Relaxed structures: In2Ga2AsSb3

In In2Ga2AsSb3, every Sb atom was replaced by P or Bi. Each began in the structure of In2Ga2AsSb3, and the atoms and the lattice relaxed within its symmetry.

In2Ga2AsSb3 (R3m), relaxed in PBE (VASP):
{"group": "R3m", "cell": {"a": 4.466, "c": 43.815}, "sites": [["As", "3a", 0, 0, 0.8127], ["Ga", "3a", 0, 0, 0.251], ["Ga", "3a", 0, 0, 0.9989], ["In", "3a", 0, 0, 0.4987], ["In", "3a", 0, 0, 0.7517], ["Sb", "3a", 0, 0, 0.0602], ["Sb", "3a", 0, 0, 0.3125], ["Sb", "3a", 0, 0, 0.5645]]}

In2Ga2AsSb3 (R3m), relaxed in PBE+D3(BJ) (CP2K):
{"group": "R3m", "cell": {"a": 4.419, "c": 43.438}, "sites": [["As", "3a", 0, 0, 0.1874], ["Ga", "3a", 0, 0, 0.001], ["Ga", "3a", 0, 0, 0.749], ["In", "3a", 0, 0, 0.2483], ["In", "3a", 0, 0, 0.5014], ["Sb", "3a", 0, 0, 0.4357], ["Sb", "3a", 0, 0, 0.6875], ["Sb", "3a", 0, 0, 0.9399]]}

In2Ga2AsP3 (R3m), relaxed in PBE (VASP):
{"group": "R3m", "cell": {"a": 4.091, "c": 40.325}, "sites": [["As", "3a", 0, 0, 0.1884], ["Ga", "3a", 0, 0, 0.0027], ["Ga", "3a", 0, 0, 0.7468], ["In", "3a", 0, 0, 0.2541], ["In", "3a", 0, 0, 0.4954], ["P", "3a", 0, 0, 0.4315], ["P", "3a", 0, 0, 0.6875], ["P", "3a", 0, 0, 0.9437]]}

In2Ga2AsP3 (R3m), relaxed in PBE+D3(BJ) (CP2K):
{"group": "R3m", "cell": {"a": 4.051, "c": 40.004}, "sites": [["As", "3a", 0, 0, 0.8115], ["Ga", "3a", 0, 0, 0.253], ["Ga", "3a", 0, 0, 0.9973], ["In", "3a", 0, 0, 0.5048], ["In", "3a", 0, 0, 0.746], ["P", "3a", 0, 0, 0.0562], ["P", "3a", 0, 0, 0.3125], ["P", "3a", 0, 0, 0.5686]]}

In2Ga2AsBi3 (R3m), relaxed in PBE+D3(BJ) (CP2K):
{"group": "R3m", "cell": {"a": 4.538, "c": 44.535}, "sites": [["As", "3a", 0, 0, 0.8135], ["Bi", "3a", 0, 0, 0.0609], ["Bi", "3a", 0, 0, 0.3121], ["Bi", "3a", 0, 0, 0.5633], ["Ga", "3a", 0, 0, 0.2497], ["Ga", "3a", 0, 0, 0.9991], ["In", "3a", 0, 0, 0.4973], ["In", "3a", 0, 0, 0.754]]}

In2Ga2AsBi3 (R3m), held on the lattice of In2Ga2AsSb3, relaxed in PBE (VASP):
{"group": "R3m", "cell": {"a": 4.466, "c": 43.815}, "sites": [["As", "3a", 0, 0, 0.1862], ["Bi", "3a", 0, 0, 0.4365], ["Bi", "3a", 0, 0, 0.6879], ["Bi", "3a", 0, 0, 0.9395], ["Ga", "3a", 0, 0, 0.0013], ["Ga", "3a", 0, 0, 0.7501], ["In", "3a", 0, 0, 0.246], ["In", "3a", 0, 0, 0.5025]]}

In2Ga2AsBi3 (R3m), held on the lattice of In2Ga2AsSb3, relaxed in PBE+D3(BJ) (CP2K):
{"group": "R3m", "cell": {"a": 4.419, "c": 43.439}, "sites": [["As", "3a", 0, 0, 0.1861], ["Bi", "3a", 0, 0, 0.4367], ["Bi", "3a", 0, 0, 0.688], ["Bi", "3a", 0, 0, 0.9393], ["Ga", "3a", 0, 0, 0.001], ["Ga", "3a", 0, 0, 0.7503], ["In", "3a", 0, 0, 0.2458], ["In", "3a", 0, 0, 0.5027]]}
